Trigonal In9AlGa2N12 from first principles

This crystal was derived from In3AlN4 (P3m1; itself made from InN by substitution) by replacing 66.7% of the Al by Ga in an ordered pattern.

Structure relaxed by PBEsol in the program Quantum ESPRESSO. Relaxed separately: the machine-learned potential PET-OMat-S.

Computing times, on virtual CPUs of a shared server
Method | k-points | One run
PBEsol (Quantum ESPRESSO) | 5×5×2 | 5.1 min on 8 CPUs
PET-OMat-S | n/a | under 1 s on 1 CPU
One run is the wall time to compute the 24-atom cell from scratch, at fixed geometry with those k-points, plus any analysis of its bands, orbitals and charges, which differs between methods.

data_In9AlGa2N12
_symmetry_space_group_name_H-M 'P31m'
_symmetry_Int_Tables_number 157
_cell_length_a 5.949
_cell_length_b 5.949
_cell_length_c 11.2
_cell_angle_alpha 90
_cell_angle_beta 90
_cell_angle_gamma 120
loop_
_atom_site_label
_atom_site_fract_x
_atom_site_fract_y
_atom_site_fract_z
N1 0.3333 0.6667 0.5748
N2 0 0 0.5788
N3 0 0.6751 0.7949
N4 0.3333 0.6667 0.0572
N5 0 0 0.0582
N6 0 0.6667 0.3174
Ga1 0.3333 0.6667 0.7468
Al1 0 0 0.7464
In1 0 0.6673 0.9891
In2 0.3333 0.6667 0.2492
In3 0 0 0.2493
In4 0 0.6683 0.5091

Al has 4 N at 1.88 to 2.01 Å; In has 4 N at 2.12 to 2.17 Å; Ga has 4 N at 1.93 to 2.08 Å.

At 0 K, PET-OMat-S finds no imaginary vibration at the zone centre.

Property | PBEsol | PET-OMat-S
Band gap (eV) | 0.05 | n/a
Formation energy (eV/atom) | −0.196 | −0.120
Volume per atom (Å³) | 14.30 | 14.91
Bulk modulus (GPa) | n/a | 128

The PBEsol gap is so narrow that the bands may be crossed or inverted. The tight-binding model GFN1-xTB disagrees on the bulk modulus, giving 81 GPa. Local-orbital LDA in the program CP2K disagrees on the formation energy, giving −0.370 eV/atom.